Relaxed structures: Fe4CoPt2Ni

Biaxial strain was applied to Fe4CoPt2Ni in the (001) plane. Positive strain is tensile. Indices refer to the conventional cell of the ordered crystal (Cm). The atoms and the rest of the lattice relaxed, so that the only stress is the imposed one.

Fe4CoPt2Ni (Cm), -0.75% biaxial strain in the (001) plane, spin-polarized, relaxed in PBEsol:
{"group": "Cm", "cell": {"a": 8.035, "b": 3.666, "c": 7.355, "beta": 116.75}, "sites": [["Co", "2a", 0.2479, 0, 0.3823], ["Fe", "2a", 0.0002, 0, 0.499], ["Fe", "2a", 0.0006, 0, 0.0021], ["Fe", "2a", 0.0064, 0.5, 0.2691], ["Fe", "2a", 0.4928, 0, 0.7292], ["Ni", "2a", 0.2527, 0.5, 0.6203], ["Pt", "2a", 0.2488, 0.5, 0.1325], ["Pt", "2a", 0.2506, 0, 0.8654]]}

Fe4CoPt2Ni (Cm), -1.5% biaxial strain in the (001) plane, spin-polarized, relaxed in PBEsol:
{"group": "Cm", "cell": {"a": 7.974, "b": 3.639, "c": 7.417, "beta": 116.71}, "sites": [["Co", "2a", 0.2515, 0.5, 0.6176], ["Fe", "2a", 0.0004, 0, 0.5009], ["Fe", "2a", 0.0083, 0.5, 0.271], ["Fe", "2a", 0.4919, 0, 0.7302], ["Fe", "2a", 0.4994, 0.5, 0.9983], ["Ni", "2a", 0.2482, 0, 0.3796], ["Pt", "2a", 0.2499, 0, 0.8673], ["Pt", "2a", 0.2504, 0.5, 0.1351]]}

Fe4CoPt2Ni (Cm), -2.25% biaxial strain in the (001) plane, spin-polarized, relaxed in PBEsol:
{"group": "Cm", "cell": {"a": 7.914, "b": 3.611, "c": 7.475, "beta": 116.61}, "sites": [["Co", "2a", 0.251, 0.5, 0.6176], ["Fe", "2a", 0.0008, 0, 0.5008], ["Fe", "2a", 0.0092, 0.5, 0.2714], ["Fe", "2a", 0.4904, 0, 0.7295], ["Fe", "2a", 0.4993, 0.5, 0.9986], ["Ni", "2a", 0.2491, 0, 0.3796], ["Pt", "2a", 0.2488, 0, 0.8669], ["Pt", "2a", 0.2514, 0.5, 0.1356]]}

Fe4CoPt2Ni (Cm), -2.25% biaxial strain in the (001) plane, other dimensions held, spin-polarized, relaxed in PBEsol:
{"group": "Cm", "cell": {"a": 7.913, "b": 3.611, "c": 7.256, "beta": 116.21}, "sites": [["Co", "2a", 0.2522, 0.5, 0.6172], ["Fe", "2a", 0.0065, 0.5, 0.2704], ["Fe", "2a", 0.494, 0, 0.7311], ["Fe", "2a", 0.4995, 0.5, 0.9982], ["Fe", "2a", 0.5, 0.5, 0.5007], ["Ni", "2a", 0.2475, 0, 0.3805], ["Pt", "2a", 0.2494, 0.5, 0.135], ["Pt", "2a", 0.2509, 0, 0.8667]]}
